Relaxed structures: Ta2Ru

In Ta2Ru, every Ta atom was replaced by Ti or V. Each began in the structure of Ta2Ru, and the atoms and the lattice relaxed within its symmetry.

Ta2Ru (P-3m1), relaxed in WC (GPAW):
{"group": "P-3m1", "cell": {"a": 4.506, "c": 5.511}, "sites": [["Ru", "2d", "1/3", "2/3", 0.6616], ["Ta", "1a", 0, 0, 0], ["Ta", "1b", 0, 0, 0.5], ["Ta", "2d", "1/3", "2/3", 0.168]]}

Ta2Ru (P-3m1), relaxed in SCAN (VASP):
{"group": "P-3m1", "cell": {"a": 4.493, "c": 5.502}, "sites": [["Ru", "2d", "1/3", "2/3", 0.6606], ["Ta", "1a", 0, 0, 0], ["Ta", "1b", 0, 0, 0.5], ["Ta", "2d", "1/3", "2/3", 0.167]]}

Ta2Ru (P-3m1), relaxed in LDA (SIESTA):
{"group": "P-3m1", "cell": {"a": 4.462, "c": 5.458}, "sites": [["Ru", "2d", "1/3", "2/3", 0.6618], ["Ta", "1a", 0, 0, 0], ["Ta", "1b", 0, 0, 0.5], ["Ta", "2d", "1/3", "2/3", 0.1676]]}

Ti2Ru (P-3m1), spin-polarized, relaxed in WC (GPAW):
{"group": "P-3m1", "cell": {"a": 4.384, "c": 5.331}, "sites": [["Ru", "2d", "1/3", "2/3", 0.6743], ["Ti", "1a", 0, 0, 0], ["Ti", "1b", 0, 0, 0.5], ["Ti", "2d", "1/3", "2/3", 0.1783]]}

Ti2Ru (P-3m1), spin-polarized, relaxed in SCAN (VASP):
{"group": "P-3m1", "cell": {"a": 4.395, "c": 5.425}, "sites": [["Ru", "2d", "1/3", "2/3", 0.6732], ["Ti", "1a", 0, 0, 0], ["Ti", "1b", 0, 0, 0.5], ["Ti", "2d", "1/3", "2/3", 0.1795]]}

V2Ru (P-3m1), relaxed in WC (GPAW):
{"group": "P-3m1", "cell": {"a": 4.198, "c": 5.143}, "sites": [["Ru", "2d", "1/3", "2/3", 0.6666], ["V", "1a", 0, 0, 0], ["V", "1b", 0, 0, 0.5], ["V", "2d", "1/3", "2/3", 0.1603]]}

V2Ru (P-3m1), relaxed in SCAN (VASP):
{"group": "P-3m1", "cell": {"a": 4.196, "c": 5.15}, "sites": [["Ru", "2d", "1/3", "2/3", 0.6666], ["V", "1a", 0, 0, 0], ["V", "1b", 0, 0, 0.5], ["V", "2d", "1/3", "2/3", 0.1597]]}

V2Ru (P-3m1), held on the lattice of Ta2Ru, relaxed in r2SCAN (our DFT code):
{"group": "P-3m1", "cell": {"a": 4.521, "c": 5.529}, "sites": [["Ru", "2d", "1/3", "2/3", 0.6688], ["V", "1a", 0, 0, 0], ["V", "1b", 0, 0, 0.5], ["V", "2d", "1/3", "2/3", 0.1607]]}

V2Ru (P-3m1), held on the lattice of Ta2Ru, relaxed in PBEsol (our DFT code):
{"group": "P-3m1", "cell": {"a": 4.495, "c": 5.5}, "sites": [["Ru", "2d", "1/3", "2/3", 0.6688], ["V", "1a", 0, 0, 0], ["V", "1b", 0, 0, 0.5], ["V", "2d", "1/3", "2/3", 0.1603]]}

V2Ru (P-3m1), held on the lattice of Ta2Ru, relaxed in WC (GPAW):
{"group": "P-3m1", "cell": {"a": 4.506, "c": 5.511}, "sites": [["Ru", "2d", "1/3", "2/3", 0.6693], ["V", "1a", 0, 0, 0], ["V", "1b", 0, 0, 0.5], ["V", "2d", "1/3", "2/3", 0.1604]]}

V2Ru (P-3m1), held on the lattice of Ta2Ru, relaxed in SCAN (VASP):
{"group": "P-3m1", "cell": {"a": 4.493, "c": 5.502}, "sites": [["Ru", "2d", "1/3", "2/3", 0.666], ["V", "1a", 0, 0, 0], ["V", "1b", 0, 0, 0.5], ["V", "2d", "1/3", "2/3", 0.1639]]}
